Relaxed structures: Hf2FeIr

In Hf2FeIr, one Fe atom in 8 was replaced by Mn, Co or Ni. All runs used one cell of 32 atoms, in which the atoms and the lattice relaxed.

Hf2FeIr (Fm-3m), spin-polarized, relaxed in r2SCAN (VASP):
{"group": "Fm-3m", "cell": {"a": 6.43}, "sites": [["Fe", "4a", 0, 0, 0], ["Hf", "8c", 0.25, 0.25, 0.25], ["Ir", "4b", 0, 0, 0.5]]}

Mn substituting for Fe in Hf2FeIr (Fm-3m), 1 in 8, spin-polarized, relaxed in r2SCAN (VASP):
{"group": "Fm-3m", "cell": {"a": 12.852}, "sites": [["Fe", "4b", 0, 0, 0.5], ["Fe", "24d", 0, 0.25, 0.25], ["Hf", "32f", 0.1248, 0.1248, 0.1248], ["Hf", "32f", 0.125, 0.125, 0.375], ["Ir", "8c", 0.25, 0.25, 0.25], ["Ir", "24e", 0, 0, 0.2494], ["Mn", "4a", 0, 0, 0]]}

Mn substituting for Fe in Hf2FeIr (Fm-3m), 1 in 8, spin-polarized, relaxed in PBEsol (VASP):
{"group": "Fm-3m", "cell": {"a": 12.729}, "sites": [["Fe", "4b", 0, 0, 0.5], ["Fe", "24d", 0, 0.25, 0.25], ["Hf", "32f", 0.1249, 0.1249, 0.1249], ["Hf", "32f", 0.125, 0.125, 0.375], ["Ir", "8c", 0.25, 0.25, 0.25], ["Ir", "24e", 0, 0, 0.2498], ["Mn", "4a", 0, 0, 0]]}

Co substituting for Fe in Hf2FeIr (Fm-3m), 1 in 8, spin-polarized, relaxed in r2SCAN (VASP):
{"group": "Fm-3m", "cell": {"a": 12.863}, "sites": [["Co", "4a", 0, 0, 0], ["Fe", "4b", 0, 0, 0.5], ["Fe", "24d", 0, 0.25, 0.25], ["Hf", "32f", 0.1249, 0.1249, 0.3751], ["Hf", "32f", 0.1255, 0.1255, 0.1255], ["Ir", "8c", 0.25, 0.25, 0.25], ["Ir", "24e", 0, 0, 0.2493]]}

Co substituting for Fe in Hf2FeIr (Fm-3m), 1 in 8, spin-polarized, relaxed in PBEsol (VASP):
{"group": "Fm-3m", "cell": {"a": 12.739}, "sites": [["Co", "4a", 0, 0, 0], ["Fe", "4b", 0, 0, 0.5], ["Fe", "24d", 0, 0.25, 0.25], ["Hf", "32f", 0.125, 0.125, 0.375], ["Hf", "32f", 0.1254, 0.1254, 0.1254], ["Ir", "8c", 0.25, 0.25, 0.25], ["Ir", "24e", 0, 0, 0.2497]]}
